Relaxed structures: GaAlNAs

Films of GaAlNAs with (11-20) faces were cut to different thicknesses. Each has the bulk's composition, and bare surfaces. Indices refer to the conventional cell of the ordered crystal (R3m). The in-plane lattice was held at the bulk's, and all atoms relaxed.

The (11-20) surface of GaAlNAs (R3m), 3.5 Å film, relaxed in PBE (VASP):
8
Lattice="6.4208 0.0012 0 -1.9617 5.8239 0 0 0 14.7744" pbc="T T F"
As 0.997 3.759 5.943
N 5.198 0.861 7.05
Al 5.512 2.657 7.134
Ga 3.498 0.006 7.161
Ga 2.517 2.918 7.613
Al 4.531 5.569 7.64
N 4.217 3.773 7.724
As 1.978 0.847 8.831

The (11-20) surface of GaAlNAs (R3m), 5.3 Å film, relaxed in PBE (VASP):
12
Lattice="6.4208 0.0012 0 -1.9617 5.8239 0 0 0 16.5488" pbc="T T F"
As 1.232 3.514 5.976
Ga 3.551 0.006 6.581
N 5.232 0.868 6.787
Al 5.408 2.7 6.907
As 1.983 0.78 8.274
Ga 2.334 3.18 8.274
N 4.38 3.729 8.274
Al 4.11 5.807 8.274
Al 5.408 2.7 9.641
N 5.232 0.868 9.762
Ga 3.551 0.006 9.968
As 1.232 3.514 10.573

The (11-20) surface of GaAlNAs (R3m), 7.1 Å film, relaxed in PBE (VASP):
16
Lattice="6.4208 0.0012 0 -1.9617 5.8239 0 0 0 18.3231" pbc="T T F"
As 1.195 3.537 5.804
Ga 1.615 5.767 6.671
N 5.22 0.875 7.005
Al 5.506 2.707 7.056
Ga 2.413 3.116 7.969
N 4.362 3.707 8.24
As 2.044 0.758 8.343
Al 4.131 5.747 8.349
Al 5.112 2.835 9.974
As 1.064 3.67 9.98
N 5.343 0.795 10.084
Ga 3.394 0.204 10.354
N 4.239 3.787 11.318
Al 4.526 5.619 11.267
Ga 2.596 2.855 11.652
As 2.176 0.625 12.519
